Relaxed structures: Mg3CdO4

In Mg3CdO4, every Cd atom was replaced by Ca or Hg. Each began in the structure of Mg3CdO4, and the atoms and the lattice relaxed within its symmetry.

Mg3CdO4 (Pmmm), relaxed in r2SCAN-L (VASP):
{"group": "Pmmm", "cell": {"a": 3.056, "b": 4.39, "c": 6.212}, "sites": [["Cd", "1c", 0, 0, 0.5], ["Mg", "1a", 0, 0, 0], ["Mg", "2t", 0.5, 0.5, 0.2392], ["O", "1e", 0, 0.5, 0], ["O", "1g", 0, 0.5, 0.5], ["O", "2s", 0.5, 0, 0.2215]]}

Mg3CaO4 (Pmmm), relaxed in LDA (Quantum ESPRESSO):
{"group": "Pmmm", "cell": {"a": 3.032, "b": 4.371, "c": 6.118}, "sites": [["Ca", "1c", 0, 0, 0.5], ["Mg", "1a", 0, 0, 0], ["Mg", "2t", 0.5, 0.5, 0.2391], ["O", "1e", 0, 0.5, 0], ["O", "1g", 0, 0.5, 0.5], ["O", "2s", 0.5, 0, 0.2275]]}

Mg3CaO4 (Pmmm), relaxed in r2SCAN-L (VASP):
{"group": "Pmmm", "cell": {"a": 3.06, "b": 4.423, "c": 6.184}, "sites": [["Ca", "1c", 0, 0, 0.5], ["Mg", "1a", 0, 0, 0], ["Mg", "2t", 0.5, 0.5, 0.2383], ["O", "1e", 0, 0.5, 0], ["O", "1g", 0, 0.5, 0.5], ["O", "2s", 0.5, 0, 0.2261]]}

Mg3HgO4 (Pmmm), unstable to distortion according to a learned potential, relaxed in r2SCAN (VASP):
{"group": "Pmmm", "cell": {"a": 3.094, "b": 4.385, "c": 6.388}, "sites": [["Hg", "1c", 0, 0, 0.5], ["Mg", "1a", 0, 0, 0], ["Mg", "2t", 0.5, 0.5, 0.2323], ["O", "1e", 0, 0.5, 0], ["O", "1g", 0, 0.5, 0.5], ["O", "2s", 0.5, 0, 0.2104]]}

Mg3HgO4 (Pmmm), unstable to distortion according to a learned potential, relaxed in PBEsol (VASP):
{"group": "Pmmm", "cell": {"a": 3.1, "b": 4.395, "c": 6.369}, "sites": [["Hg", "1c", 0, 0, 0.5], ["Mg", "1a", 0, 0, 0], ["Mg", "2t", 0.5, 0.5, 0.2344], ["O", "1e", 0, 0.5, 0], ["O", "1g", 0, 0.5, 0.5], ["O", "2s", 0.5, 0, 0.2115]]}

Mg3HgO4 (Pmmm), unstable to distortion according to a learned potential, relaxed in LDA (Quantum ESPRESSO):
{"group": "Pmmm", "cell": {"a": 3.066, "b": 4.333, "c": 6.32}, "sites": [["Hg", "1c", 0, 0, 0.5], ["Mg", "1a", 0, 0, 0], ["Mg", "2t", 0.5, 0.5, 0.2336], ["O", "1e", 0, 0.5, 0], ["O", "1g", 0, 0.5, 0.5], ["O", "2s", 0.5, 0, 0.2109]]}

Mg3HgO4 (Pmmm), unstable to distortion according to a learned potential, relaxed in r2SCAN-L (VASP):
{"group": "Pmmm", "cell": {"a": 3.092, "b": 4.399, "c": 6.396}, "sites": [["Hg", "1c", 0, 0, 0.5], ["Mg", "1a", 0, 0, 0], ["Mg", "2t", 0.5, 0.5, 0.2316], ["O", "1e", 0, 0.5, 0], ["O", "1g", 0, 0.5, 0.5], ["O", "2s", 0.5, 0, 0.2093]]}
